Relaxed structures: InGaAlP3

Biaxial strain was applied to InGaAlP3 in the (001) plane. Positive strain is tensile. Indices refer to the conventional cell of the ordered crystal (Imm2). On the tetragonal axes of the simpler crystal in which Al and Ga aren't told apart, (001) is of the type {001}. The atoms and the rest of the lattice relaxed, so that the only stress is the imposed one.

InGaAlP3 (Imm2), relaxed in revPBE (GPAW):
{"group": "Imm2", "cell": {"a": 4.021, "b": 4.026, "c": 17.132}, "sites": [["Al", "2a", 0, 0, 0.337], ["Ga", "2a", 0, 0, 0.9956], ["In", "2a", 0, 0, 0.6671], ["P", "2b", 0, 0.5, 0.2598], ["P", "2b", 0, 0.5, 0.5751], ["P", "2b", 0, 0.5, 0.9153]]}

InGaAlP3 (Imm2), +1% biaxial strain in the (001) plane, relaxed in PBEsol (VASP):
{"group": "Imm2", "cell": {"a": 3.986, "b": 3.993, "c": 16.647}, "sites": [["Al", "2a", 0, 0, 0.3374], ["Ga", "2a", 0, 0, 0.9958], ["In", "2a", 0, 0, 0.6665], ["P", "2b", 0, 0.5, 0.2596], ["P", "2b", 0, 0.5, 0.5741], ["P", "2b", 0, 0.5, 0.9166]]}

InGaAlP3 (Imm2), +1% biaxial strain in the (001) plane, relaxed in revPBE (GPAW):
{"group": "Imm2", "cell": {"a": 4.061, "b": 4.066, "c": 16.969}, "sites": [["Al", "2a", 0, 0, 0.337], ["Ga", "2a", 0, 0, 0.9956], ["In", "2a", 0, 0, 0.6672], ["P", "2b", 0, 0.5, 0.2599], ["P", "2b", 0, 0.5, 0.5751], ["P", "2b", 0, 0.5, 0.9152]]}

InGaAlP3 (Imm2), +2% biaxial strain in the (001) plane, relaxed in PBEsol (VASP):
{"group": "Imm2", "cell": {"a": 4.025, "b": 4.033, "c": 16.47}, "sites": [["Al", "2a", 0, 0, 0.3374], ["Ga", "2a", 0, 0, 0.9957], ["In", "2a", 0, 0, 0.6666], ["P", "2b", 0, 0.5, 0.2598], ["P", "2b", 0, 0.5, 0.5741], ["P", "2b", 0, 0.5, 0.9164]]}

InGaAlP3 (Imm2), +2% biaxial strain in the (001) plane, relaxed in revPBE (GPAW):
{"group": "Imm2", "cell": {"a": 4.101, "b": 4.107, "c": 16.803}, "sites": [["Al", "2a", 0, 0, 0.337], ["Ga", "2a", 0, 0, 0.9955], ["In", "2a", 0, 0, 0.6672], ["P", "2b", 0, 0.5, 0.2601], ["P", "2b", 0, 0.5, 0.5751], ["P", "2b", 0, 0.5, 0.915]]}

InGaAlP3 (Imm2), +2% biaxial strain in the (001) plane, relaxed in PBE (CP2K):
{"group": "Imm2", "cell": {"a": 4.074, "b": 4.084, "c": 16.718}, "sites": [["Al", "2a", 0, 0, 0.3375], ["Ga", "2a", 0, 0, 0.995], ["In", "2a", 0, 0, 0.6671], ["P", "2b", 0, 0.5, 0.2607], ["P", "2b", 0, 0.5, 0.5742], ["P", "2b", 0, 0.5, 0.9156]]}

InGaAlP3 (Imm2), +3% biaxial strain in the (001) plane, relaxed in PBEsol (VASP):
{"group": "Imm2", "cell": {"a": 4.065, "b": 4.072, "c": 16.288}, "sites": [["Al", "2a", 0, 0, 0.3374], ["Ga", "2a", 0, 0, 0.9956], ["In", "2a", 0, 0, 0.6667], ["P", "2b", 0, 0.5, 0.2599], ["P", "2b", 0, 0.5, 0.5741], ["P", "2b", 0, 0.5, 0.9163]]}

InGaAlP3 (Imm2), +3% biaxial strain in the (001) plane, relaxed in revPBE (GPAW):
{"group": "Imm2", "cell": {"a": 4.142, "b": 4.147, "c": 16.634}, "sites": [["Al", "2a", 0, 0, 0.3371], ["Ga", "2a", 0, 0, 0.9954], ["In", "2a", 0, 0, 0.6673], ["P", "2b", 0, 0.5, 0.2602], ["P", "2b", 0, 0.5, 0.5752], ["P", "2b", 0, 0.5, 0.9149]]}

InGaAlP3 (Imm2), +3% biaxial strain in the (001) plane, other dimensions held, relaxed in PBEsol (VASP):
{"group": "Imm2", "cell": {"a": 4.065, "b": 4.072, "c": 16.821}, "sites": [["Al", "2a", 0, 0, 0.3373], ["Ga", "2a", 0, 0, 0.9958], ["In", "2a", 0, 0, 0.6666], ["P", "2b", 0, 0.5, 0.2595], ["P", "2b", 0, 0.5, 0.5744], ["P", "2b", 0, 0.5, 0.9164]]}

InGaAlP3 (Imm2), +3% biaxial strain in the (001) plane, other dimensions held, relaxed in revPBE (GPAW):
{"group": "Imm2", "cell": {"a": 4.142, "b": 4.147, "c": 17.132}, "sites": [["Al", "2a", 0, 0, 0.337], ["Ga", "2a", 0, 0, 0.9956], ["In", "2a", 0, 0, 0.6672], ["P", "2b", 0, 0.5, 0.2599], ["P", "2b", 0, 0.5, 0.5753], ["P", "2b", 0, 0.5, 0.9151]]}
